Relaxed structures: Li2TaNbO6

Biaxial strain was applied to Li2TaNbO6 in the (0001) plane. Positive strain is tensile. The atoms and the rest of the lattice relaxed, so that the only stress is the imposed one.

Li2TaNbO6 (R3), -2% biaxial strain in the (0001) plane, relaxed in PBE (VASP):
{"group": "R3", "cell": {"a": 5.085, "c": 14.129}, "sites": [["Li", "3a", 0, 0, 0.2125], ["Li", "3a", 0, 0, 0.7163], ["Nb", "3a", 0, 0, 0.9987], ["O", "9b", 0.0102, 0.3754, 0.266], ["O", "9b", 0.0115, 0.6366, 0.7662], ["Ta", "3a", 0, 0, 0.4995]]}

Li2TaNbO6 (R3), -1% biaxial strain in the (0001) plane, relaxed in PBE (VASP):
{"group": "R3", "cell": {"a": 5.137, "c": 14.042}, "sites": [["Li", "3a", 0, 0, 0.2135], ["Li", "3a", 0, 0, 0.7177], ["Nb", "3a", 0, 0, 0.9985], ["O", "9b", 0.0094, 0.3787, 0.2657], ["O", "9b", 0.0107, 0.6327, 0.7659], ["Ta", "3a", 0, 0, 0.4992]]}

Li2TaNbO6 (R3), +1% biaxial strain in the (0001) plane, relaxed in PBE (VASP):
{"group": "R3", "cell": {"a": 5.241, "c": 13.882}, "sites": [["Li", "3a", 0, 0, 0.2148], ["Li", "3a", 0, 0, 0.7196], ["Nb", "3a", 0, 0, 0.998], ["O", "9b", 0.0081, 0.386, 0.2653], ["O", "9b", 0.0093, 0.6244, 0.7655], ["Ta", "3a", 0, 0, 0.4988]]}

Li2TaNbO6 (R3), +2% biaxial strain in the (0001) plane, relaxed in PBE (VASP):
{"group": "R3", "cell": {"a": 5.292, "c": 13.812}, "sites": [["Li", "3a", 0, 0, 0.28], ["Li", "3a", 0, 0, 0.7852], ["Nb", "3a", 0, 0, 0.0023], ["O", "9b", 0.0555, 0.7134, 0.5678], ["O", "9b", 0.0569, 0.3409, 0.0681], ["Ta", "3a", 0, 0, 0.5014]]}

Li2TaNbO6 (R3), +2% biaxial strain in the (0001) plane, other dimensions held, relaxed in PBE (VASP):
{"group": "R3", "cell": {"a": 5.292, "c": 13.96}, "sites": [["Li", "3a", 0, 0, 0.2809], ["Li", "3a", 0, 0, 0.7867], ["Nb", "3a", 0, 0, 0.0023], ["O", "9b", 0.0567, 0.7149, 0.5673], ["O", "9b", 0.0583, 0.3406, 0.0677], ["Ta", "3a", 0, 0, 0.5014]]}
